Relaxed structures: FeNi2O4

Biaxial strain was applied to FeNi2O4 in the (001) plane. Positive strain is tensile. Indices refer to the conventional cell of the ordered crystal (Fd-3m). The atoms and the rest of the lattice relaxed, so that the only stress is the imposed one.

FeNi2O4 (Fd-3m), -0.8% biaxial strain in the (001) plane, relaxed in PBE (VASP) (doubtful):
{"group": "I4_1/amd", "origin": 2, "cell": {"a": 5.69, "c": 8.212}, "sites": [["Fe", "4b", 0, 0.25, 0.375], ["Ni", "8c", 0, 0, 0], ["O", "16h", 0, 0.0059, 0.7554]]}

FeNi2O4 (Fd-3m), +0.8% biaxial strain in the (001) plane, relaxed in PBE (VASP) (doubtful):
{"group": "I4_1/amd", "origin": 2, "cell": {"a": 5.782, "c": 8.002}, "sites": [["Fe", "4b", 0, 0.25, 0.375], ["Ni", "8c", 0, 0, 0], ["O", "16h", 0, 0.0094, 0.7518]]}

FeNi2O4 (Fd-3m), +1.6% biaxial strain in the (001) plane, relaxed in PBE (VASP) (doubtful):
{"group": "I4_1/amd", "origin": 2, "cell": {"a": 5.828, "c": 7.893}, "sites": [["Fe", "4b", 0, 0.25, 0.375], ["Ni", "8c", 0, 0, 0], ["O", "16h", 0, 0.0112, 0.7497]]}

FeNi2O4 (Fd-3m), +1.6% biaxial strain in the (001) plane, other dimensions held, relaxed in PBE (VASP) (doubtful):
{"group": "I4_1/amd", "origin": 2, "cell": {"a": 5.828, "c": 8.112}, "sites": [["Fe", "4b", 0, 0.25, 0.375], ["Ni", "8c", 0, 0, 0], ["O", "16h", 0, 0.0081, 0.7524]]}
